Relaxed structures: RuIr5

Films of RuIr5 with (010) faces were cut to different thicknesses. Each has the bulk's composition, and bare surfaces. Indices refer to the conventional cell of the ordered crystal (C2/m). On the cubic axes of the simpler crystal in which Ru and Ir aren't told apart, (010) is of the type {110}. The in-plane lattice was held at the bulk's, and all atoms relaxed.

The (010) surface of RuIr5 (C2/m), 4.0 Å film, relaxed in LDA:
6
Lattice="4.6511 0 0 -1.5522 4.3858 0 0 0 15.6873" pbc="T T F"
Ir 0 0 6.609
Ir 1.549 2.193 6.609
Ir 2.326 0 7.844
Ru -0.776 2.193 7.844
Ir 0 0 9.078
Ir 1.549 2.193 9.078

The (010) surface of RuIr5 (C2/m), 8.1 Å film, relaxed in LDA:
12
Lattice="4.6511 0 0 -1.5522 4.3858 0 0 0 19.7306" pbc="T T F"
Ir 0 0 6.626
Ir 1.549 2.193 6.638
Ir 2.326 0 7.823
Ru -0.776 2.193 7.875
Ir 0 0 9.19
Ir 1.549 2.193 9.196
Ir 2.326 0 10.534
Ir -0.776 2.193 10.541
Ru 0 0 11.856
Ir 1.549 2.193 11.907
Ir 2.326 0 13.093
Ir -0.776 2.193 13.105

The (010) surface of RuIr5 (C2/m), 12.1 Å film, relaxed in LDA:
18
Lattice="4.6511 0 0 -1.5522 4.3858 0 0 0 23.774" pbc="T T F"
Ir 0 0 6.635
Ir 1.549 2.193 6.645
Ir 2.326 0 7.801
Ru -0.776 2.193 7.846
Ir 0 0 9.209
Ir 1.549 2.193 9.214
Ir 2.326 0 10.564
Ir -0.776 2.193 10.561
Ru 0 0 11.887
Ir 1.549 2.193 11.887
Ir 2.326 0 13.21
Ir -0.776 2.193 13.213
Ir 0 0 14.565
Ir 1.549 2.193 14.56
Ru -0.776 2.193 15.928
Ir 2.326 0 15.972
Ir 0 0 17.139
Ir 1.549 2.193 17.129

The (010) surface of RuIr5 (C2/m), 16.2 Å film, relaxed in LDA:
24
Lattice="4.6511 0 0 -1.5522 4.3858 0 0 0 27.8173" pbc="T T F"
Ir 0 0 6.644
Ir 1.549 2.193 6.653
Ir 2.326 0 7.799
Ru -0.776 2.193 7.854
Ir 0 0 9.217
Ir 1.549 2.193 9.219
Ir 2.326 0 10.567
Ir -0.776 2.193 10.564
Ru 0 0 11.871
Ir 1.549 2.193 11.878
Ir 2.326 0 13.222
Ir -0.776 2.193 13.225
Ir 0 0 14.592
Ir 1.549 2.193 14.595
Ir 2.326 0 15.939
Ru -0.776 2.193 15.947
Ir 1.549 2.193 17.25
Ir 0 0 17.253
Ir 2.326 0 18.599
Ir -0.776 2.193 18.6
Ru 0 0 19.963
Ir 1.549 2.193 20.019
Ir 2.326 0 21.164
Ir -0.776 2.193 21.174
